Relaxed structures: CaAgAl6

In CaAgAl6, one Al atom in 24 (4-fold site) was replaced by Ga, Ge or Pb. All runs used one cell of 32 atoms, in which the atoms and the lattice relaxed.

CaAgAl6 (P4/mmm), relaxed in HSE06:
{"group": "P4/mmm", "cell": {"a": 4.282, "c": 8.722}, "sites": [["Ag", "1b", 0, 0, 0.5], ["Al", "2h", 0.5, 0.5, 0.1466], ["Al", "4i", 0, 0.5, 0.3247], ["Ca", "1a", 0, 0, 0]]}

Ga substituting for Al (4-fold site) in CaAgAl6 (P4/mmm), 1 in 24, relaxed in r2SCAN:
32
Lattice="0 8.5538 0 -8.561 0 0 4.2805 4.2769 8.6857" pbc="T T T"
Ca -4.28 4.279 0.008
Ca 0 4.277 0.008
Ca -4.28 8.552 0.008
Ca 0 8.553 0.008
Al -6.409 2.138 1.283
Al -2.152 2.138 1.283
Al -6.417 6.415 1.277
Al -2.144 6.415 1.277
Ga 0 2.138 2.737
Al -4.28 2.138 2.842
Al -6.408 4.284 2.832
Al -2.153 4.284 2.832
Al -4.28 6.415 2.834
Al 0 6.415 2.819
Al -6.408 8.547 2.832
Al -2.153 8.547 2.832
Ag 0 4.273 4.329
Ag 0 8.558 4.329
Ag -4.28 4.278 4.357
Ag -4.28 8.553 4.357
Al 0 6.415 5.845
Al 0 10.692 5.85
Al -2.132 4.273 5.859
Al 2.132 4.273 5.859
Al -4.28 6.415 5.873
Al -2.132 8.557 5.859
Al 2.132 8.557 5.859
Al -4.28 10.692 5.874
Al -2.132 6.415 7.41
Al 2.132 6.415 7.41
Al -2.134 10.692 7.411
Al 2.134 10.692 7.411

Ga substituting for Al (4-fold site) in CaAgAl6 (P4/mmm), 1 in 24, relaxed in PBEsol:
32
Lattice="0 8.5094 0 -8.5206 0 0 4.2603 4.2547 8.6844" pbc="T T T"
Ca -4.26 4.258 0.009
Ca 0 4.254 0.006
Ca -4.26 8.506 0.009
Ca 0 8.511 0.006
Al -6.375 2.127 1.272
Al -2.145 2.127 1.272
Al -6.388 6.382 1.27
Al -2.133 6.382 1.27
Ga 0 2.127 2.734
Al -4.26 2.127 2.842
Al -6.378 4.259 2.831
Al -2.143 4.259 2.831
Al -4.26 6.382 2.833
Al 0 6.382 2.821
Al -6.378 8.505 2.831
Al -2.143 8.505 2.831
Ag 0 4.245 4.326
Ag 0 8.519 4.326
Ag -4.26 4.257 4.357
Ag -4.26 8.507 4.357
Al 0 6.382 5.838
Al -2.121 4.251 5.858
Al 2.121 4.251 5.858
Al -4.26 6.382 5.876
Al -2.121 8.513 5.858
Al 2.121 8.513 5.858
Al -4.26 10.637 5.874
Al 0 10.637 5.852
Al -2.117 6.382 7.417
Al 2.117 6.382 7.417
Al -2.123 10.637 7.42
Al 2.123 10.637 7.42

Ga substituting for Al (4-fold site) in CaAgAl6 (P4/mmm), 1 in 24, relaxed in HSE06:
32
Lattice="0 8.5614 0 -8.57 0 0 4.285 4.2807 8.721" pbc="T T T"
Ca -4.285 4.285 0.005
Ca 0 4.279 0.007
Ca -4.285 8.557 0.005
Ca 0 8.563 0.007
Al -6.409 2.14 1.278
Al -2.161 2.14 1.278
Al -6.426 6.421 1.284
Al -2.144 6.421 1.284
Ga 0 2.14 2.743
Al -4.285 2.14 2.846
Al -6.414 4.284 2.837
Al -2.156 4.284 2.837
Al -4.285 6.421 2.841
Al 0 6.421 2.831
Al -6.414 8.558 2.837
Al -2.156 8.558 2.837
Ag 0 4.271 4.348
Ag 0 8.571 4.348
Ag -4.285 4.28 4.374
Ag -4.285 8.562 4.374
Al -2.135 4.275 5.888
Al 2.135 4.275 5.888
Al -4.285 6.421 5.9
Al 0 6.421 5.87
Al -2.135 8.567 5.888
Al 2.135 8.567 5.888
Al -4.285 10.702 5.906
Al 0 10.702 5.889
Al -2.133 6.421 7.438
Al 2.133 6.421 7.438
Al -2.138 10.702 7.448
Al 2.138 10.702 7.448

Ge substituting for Al (4-fold site) in CaAgAl6 (P4/mmm), 1 in 24, relaxed in r2SCAN:
32
Lattice="0 8.5763 0 -8.601 0 0 4.3005 4.2881 8.6684" pbc="T T T"
Ca -4.3 4.301 0.015
Ca -4.3 8.564 0.015
Al -6.417 2.144 1.271
Al -2.184 2.144 1.271
Al -6.459 6.432 1.297
Al -2.142 6.432 1.297
Ge 0 2.144 2.66
Al -6.419 4.301 2.836
Al -2.182 4.301 2.836
Al -4.3 6.432 2.841
Al 0 6.432 2.837
Al -6.419 8.564 2.836
Al -2.182 8.564 2.836
Al -4.3 2.144 2.853
Ag 0 4.254 4.316
Ag 0 8.611 4.316
Ag -4.3 4.286 4.371
Ag -4.3 8.578 4.371
Al -2.13 4.266 5.842
Al 2.13 4.266 5.842
Al 0 6.432 5.795
Al -2.13 8.598 5.842
Al 2.13 8.598 5.842
Al -4.3 6.432 5.865
Al -4.3 10.72 5.882
Al 0 10.72 5.904
Al -2.12 6.432 7.372
Al 2.12 6.432 7.372
Al -2.147 10.72 7.419
Al 2.147 10.72 7.419
Ca -4.3 4.287 8.611
Ca -4.3 8.577 8.611

Ge substituting for Al (4-fold site) in CaAgAl6 (P4/mmm), 1 in 24, relaxed in PBEsol:
32
Lattice="0 8.5373 0 -8.5646 0 0 4.2823 4.2686 8.6497" pbc="T T T"
Ca -4.282 4.28 0.018
Ca -4.282 8.526 0.018
Al -6.392 2.134 1.265
Al -2.172 2.134 1.265
Al -6.433 6.403 1.283
Al -2.132 6.403 1.283
Ge 0 2.134 2.674
Al -4.282 2.134 2.849
Al -6.397 4.281 2.83
Al -2.168 4.281 2.83
Al -4.282 6.403 2.83
Al 0 6.403 2.828
Al -6.397 8.525 2.83
Al -2.168 8.525 2.83
Ag 0 4.239 4.308
Ag 0 8.567 4.308
Ag -4.282 4.27 4.361
Ag -4.282 8.536 4.361
Al -2.121 4.251 5.83
Al 2.121 4.251 5.83
Al 0 6.403 5.785
Al -2.121 8.555 5.83
Al 2.121 8.555 5.83
Al -4.282 6.403 5.858
Al -4.282 10.672 5.866
Al 0 10.672 5.88
Al -2.109 6.403 7.37
Al 2.109 6.403 7.37
Al -2.136 10.672 7.406
Al 2.136 10.672 7.406
Ca -4.282 4.265 8.583
Ca -4.282 8.541 8.583

Ge substituting for Al (4-fold site) in CaAgAl6 (P4/mmm), 1 in 24, relaxed in HSE06:
32
Lattice="0 8.5908 0 -8.6203 0 0 4.3102 4.2954 8.6837" pbc="T T T"
Ca -4.31 4.315 0.017
Ca -4.31 8.572 0.017
Al -6.424 2.148 1.254
Al -2.197 2.148 1.254
Al -6.48 6.443 1.315
Al -2.14 6.443 1.315
Ge 0 2.148 2.639
Al -6.433 4.296 2.837
Al -2.188 4.296 2.837
Al -6.433 8.59 2.837
Al -2.188 8.59 2.837
Al -4.31 2.148 2.851
Al -4.31 6.443 2.85
Al 0 6.443 2.859
Ag 0 4.234 4.32
Ag 0 8.653 4.32
Ag -4.31 4.287 4.382
Ag -4.31 8.599 4.382
Al 0 6.443 5.785
Al -2.131 4.264 5.856
Al 2.131 4.264 5.856
Al -4.31 6.443 5.874
Al -2.131 8.622 5.856
Al 2.131 8.622 5.856
Al -4.31 10.739 5.907
Al 0 10.739 5.946
Al -2.116 6.443 7.369
Al 2.116 6.443 7.369
Al -2.158 10.739 7.45
Al 2.158 10.739 7.45
Ca -4.31 4.302 8.621
Ca -4.31 8.584 8.621

Pb substituting for Al (4-fold site) in CaAgAl6 (P4/mmm), 1 in 24, relaxed in r2SCAN:
32
Lattice="0 8.6465 0 -8.6784 0 0 4.3392 4.3233 8.6987" pbc="T T T"
Al -6.291 2.162 1.266
Al -2.387 2.162 1.266
Al -6.503 6.485 1.283
Al -2.176 6.485 1.283
Pb 0 2.162 2.659
Al -4.339 6.485 2.848
Al 0 6.485 2.812
Al -6.432 4.37 2.852
Al -2.246 4.37 2.852
Al -6.432 8.6 2.852
Al -2.246 8.6 2.852
Al -4.339 2.162 2.98
Ag -4.339 4.352 4.428
Ag 0 4.384 4.386
Ag -4.339 8.618 4.428
Ag 0 8.586 4.386
Al -2.157 4.321 5.872
Al 2.157 4.321 5.872
Al -4.339 6.485 5.932
Al 0 6.485 5.873
Al -2.157 8.648 5.872
Al 2.157 8.648 5.872
Al -4.339 10.808 5.9
Al 0 10.808 5.901
Al -2.144 6.485 7.423
Al 2.144 6.485 7.423
Al -2.168 10.808 7.417
Al 2.168 10.808 7.417
Ca -4.339 4.308 8.59
Ca 0 4.279 8.594
Ca -4.339 8.662 8.59
Ca 0 8.691 8.594

Pb substituting for Al (4-fold site) in CaAgAl6 (P4/mmm), 1 in 24, relaxed in PBEsol:
32
Lattice="0 8.608 0 -8.6348 0 0 4.3174 4.304 8.6815" pbc="T T T"
Al -6.221 2.152 1.26
Al -2.414 2.152 1.26
Al -6.465 6.456 1.275
Al -2.17 6.456 1.275
Pb 0 2.152 2.621
Al 0 6.456 2.802
Al -6.398 4.347 2.85
Al -2.237 4.347 2.85
Al -4.317 6.456 2.854
Al -6.398 8.565 2.85
Al -2.237 8.565 2.85
Al -4.317 2.152 3.015
Ag -4.317 4.337 4.435
Ag 0 4.356 4.366
Ag -4.317 8.575 4.435
Ag 0 8.556 4.366
Al 0 6.456 5.849
Al -2.14 4.303 5.862
Al 2.14 4.303 5.862
Al -4.317 6.456 5.935
Al -2.14 8.608 5.862
Al 2.14 8.608 5.862
Al -4.317 10.76 5.904
Al 0 10.76 5.872
Al -2.127 6.456 7.419
Al 2.127 6.456 7.419
Al -2.152 10.76 7.41
Al 2.152 10.76 7.41
Ca -4.317 4.286 8.563
Ca 0 4.252 8.555
Ca -4.317 8.626 8.563
Ca 0 8.66 8.555

Pb substituting for Al (4-fold site) in CaAgAl6 (P4/mmm), 1 in 24, relaxed in HSE06:
32
Lattice="0 8.6724 0 -8.6936 0 0 4.3468 4.3362 8.7058" pbc="T T T"
Al -6.297 2.168 1.269
Al -2.397 2.168 1.269
Al -6.516 6.504 1.283
Al -2.178 6.504 1.283
Pb 0 2.168 2.662
Al -6.441 4.381 2.849
Al -2.253 4.381 2.849
Al -4.347 6.504 2.846
Al 0 6.504 2.811
Al -6.441 8.628 2.849
Al -2.253 8.628 2.849
Al -4.347 2.168 2.992
Ag -4.347 4.37 4.436
Ag 0 4.392 4.385
Ag -4.347 8.638 4.436
Ag 0 8.616 4.385
Al -2.159 4.336 5.881
Al 2.159 4.336 5.881
Al -4.347 6.504 5.948
Al 0 6.504 5.874
Al -2.159 8.673 5.881
Al 2.159 8.673 5.881
Al -4.347 10.841 5.906
Al 0 10.841 5.906
Al -2.143 6.504 7.431
Al 2.143 6.504 7.431
Al -2.173 10.841 7.422
Al 2.173 10.841 7.422
Ca -4.347 4.322 8.596
Ca 0 4.288 8.598
Ca -4.347 8.687 8.596
Ca 0 8.721 8.598
